Relaxed structures: CaMgF4

The crystal structure of CaMgF4 was changed from Pmn21 to Cmc21 or Cmcm. The composition was held, and the atoms and the lattice relaxed within each structure's symmetry.

CaMgF4 (Cmc21), unstable to distortion according to a learned potential, relaxed in PBE (GPAW):
{"group": "Cmc2_1", "cell": {"a": 3.861, "b": 14.831, "c": 5.444}, "sites": [["Ca", "4a", 0, 0.3284, 0.5317], ["F", "4a", 0, 0.0351, 0.9382], ["F", "4a", 0, 0.1626, 0.2955], ["F", "4a", 0, 0.2055, 0.7947], ["F", "4a", 0, 0.4031, 0.1301], ["Mg", "4a", 0, 0.0832, 0.5929]]}

CaMgF4 (Cmcm), unstable to distortion according to a learned potential, relaxed in PBE (GPAW):
{"group": "Cmcm", "cell": {"a": 3.896, "b": 15.426, "c": 5.485}, "sites": [["Ca", "4c", 0, 0.3115, 0.75], ["F", "4a", 0, 0, 0], ["F", "4c", 0, 0.389, 0.25], ["F", "8f", 0, 0.1875, 0.0074], ["Mg", "4c", 0, 0.0858, 0.75]]}
